Relaxed structures: ScRhIn5

One point defect at a time was put into ScRhIn5: In-on-Sc antisite; Rh vacancy; H interstitial. The perfect cell has 28 atoms. Its lattice was held, and the atoms relaxed.

ScRhIn5 (P4/mmm), relaxed in r2SCAN+D3(BJ):
{"group": "P4/mmm", "cell": {"a": 4.536, "c": 7.281}, "sites": [["In", "1c", 0.5, 0.5, 0], ["In", "4i", 0, 0.5, 0.2947], ["Rh", "1b", 0, 0, 0.5], ["Sc", "1a", 0, 0, 0]]}

A neutral In-on-Sc antisite in ScRhIn5 (P4/mmm), 28-atom cell, relaxed in r2SCAN:
{"group": "I4/mmm", "cell": {"a": 9.127, "c": 14.639}, "sites": [["In", "2a", 0, 0, 0], ["In", "8h", 0.25, 0.25, 0], ["In", "16n", 0, 0.25, 0.1506], ["In", "16n", 0, 0.251, 0.3548], ["Rh", "4d", 0, 0.5, 0.25], ["Rh", "4e", 0, 0, 0.2552], ["Sc", "2b", 0, 0, 0.5], ["Sc", "4c", 0, 0.5, 0]]}

A neutral In-on-Sc antisite in ScRhIn5 (P4/mmm), 28-atom cell, relaxed in PBEsol:
{"group": "I4/mmm", "cell": {"a": 9.064, "c": 14.521}, "sites": [["In", "2a", 0, 0, 0], ["In", "8h", 0.2498, 0.2498, 0.5], ["In", "16n", 0, 0.25, 0.1501], ["In", "16n", 0, 0.2511, 0.3552], ["Rh", "4d", 0, 0.5, 0.25], ["Rh", "4e", 0, 0, 0.2552], ["Sc", "2b", 0, 0, 0.5], ["Sc", "4c", 0, 0.5, 0]]}

A neutral In-on-Sc antisite in ScRhIn5 (P4/mmm), 28-atom cell, relaxed in r2SCAN+D3(BJ):
{"group": "I4/mmm", "cell": {"a": 9.071, "c": 14.562}, "sites": [["In", "2a", 0, 0, 0], ["In", "8h", 0.2499, 0.2499, 0], ["In", "16n", 0, 0.25, 0.1501], ["In", "16n", 0, 0.2511, 0.355], ["Rh", "4d", 0, 0.5, 0.25], ["Rh", "4e", 0, 0, 0.255], ["Sc", "2b", 0, 0, 0.5], ["Sc", "4c", 0, 0.5, 0]]}

A neutral Rh vacancy in ScRhIn5 (P4/mmm), 28-atom cell, relaxed in r2SCAN:
{"group": "I4/mmm", "cell": {"a": 9.127, "c": 14.639}, "sites": [["In", "8f", 0.25, 0.25, 0.25], ["In", "16n", 0, 0.2434, 0.1004], ["In", "16n", 0, 0.2509, 0.3968], ["Rh", "2b", 0, 0, 0.5], ["Rh", "4c", 0, 0.5, 0], ["Sc", "4d", 0, 0.5, 0.25], ["Sc", "4e", 0, 0, 0.2484]]}

A neutral Rh vacancy in ScRhIn5 (P4/mmm), 28-atom cell, relaxed in PBEsol:
{"group": "I4/mmm", "cell": {"a": 9.064, "c": 14.521}, "sites": [["In", "8f", 0.25, 0.25, 0.25], ["In", "16n", 0, 0.2428, 0.1006], ["In", "16n", 0, 0.251, 0.3964], ["Rh", "2b", 0, 0, 0.5], ["Rh", "4c", 0, 0.5, 0], ["Sc", "4d", 0, 0.5, 0.25], ["Sc", "4e", 0, 0, 0.2491]]}

A neutral Rh vacancy in ScRhIn5 (P4/mmm), 28-atom cell, relaxed in r2SCAN+D3(BJ):
{"group": "I4/mmm", "cell": {"a": 9.071, "c": 14.562}, "sites": [["In", "8f", 0.25, 0.25, 0.25], ["In", "16n", 0, 0.2427, 0.1004], ["In", "16n", 0, 0.251, 0.3966], ["Rh", "2b", 0, 0, 0.5], ["Rh", "4c", 0, 0.5, 0], ["Sc", "4d", 0, 0.5, 0.25], ["Sc", "4e", 0, 0, 0.2487]]}

A neutral H interstitial in ScRhIn5 (P4/mmm), 28-atom cell, relaxed in r2SCAN:
{"group": "Fmm2", "cell": {"a": 12.908, "b": 14.639, "c": 12.908}, "sites": [["H", "4a", 0, 0, 0.389], ["In", "8b", 0.25, 0.25, 0.248], ["In", "8c", 0, 0.2489, 0.5005], ["In", "16e", 0.1226, 0.1025, 0.8761], ["In", "16e", 0.1229, 0.1021, 0.1276], ["In", "16e", 0.1257, 0.102, 0.6254], ["In", "16e", 0.1334, 0.1064, 0.376], ["Rh", "4a", 0, 0, 0.2649], ["Rh", "4a", 0, 0, 0.7491], ["Rh", "8d", 0.2463, 0, 0.0019], ["Sc", "8b", 0.25, 0.25, 0.0017], ["Sc", "8c", 0, 0.2494, 0.7503]]}

A neutral H interstitial in ScRhIn5 (P4/mmm), 28-atom cell, relaxed in PBEsol:
{"group": "Fmm2", "cell": {"a": 12.819, "b": 14.521, "c": 12.819}, "sites": [["H", "4a", 0, 0, 0.3902], ["In", "8b", 0.25, 0.25, 0.2479], ["In", "8c", 0, 0.2488, 0.5006], ["In", "16e", 0.1227, 0.103, 0.8761], ["In", "16e", 0.1229, 0.1025, 0.1275], ["In", "16e", 0.1258, 0.1024, 0.6254], ["In", "16e", 0.1332, 0.1069, 0.3758], ["Rh", "4a", 0, 0, 0.2643], ["Rh", "4a", 0, 0, 0.7492], ["Rh", "8d", 0.2466, 0, 0.0018], ["Sc", "8b", 0.25, 0.25, 0.0017], ["Sc", "8c", 0, 0.2493, 0.7503]]}

A neutral H interstitial in ScRhIn5 (P4/mmm), 28-atom cell, relaxed in r2SCAN+D3(BJ):
{"group": "Fmm2", "cell": {"a": 12.829, "b": 14.562, "c": 12.829}, "sites": [["H", "4a", 0, 0, 0.3896], ["In", "8b", 0.25, 0.25, 0.248], ["In", "8c", 0, 0.2489, 0.5005], ["In", "16e", 0.1227, 0.1028, 0.8761], ["In", "16e", 0.1229, 0.1023, 0.1276], ["In", "16e", 0.1257, 0.1023, 0.6254], ["In", "16e", 0.1333, 0.1067, 0.3759], ["Rh", "4a", 0, 0, 0.2647], ["Rh", "4a", 0, 0, 0.7491], ["Rh", "8d", 0.2464, 0, 0.0018], ["Sc", "8b", 0.25, 0.25, 0.0018], ["Sc", "8c", 0, 0.2494, 0.7504]]}
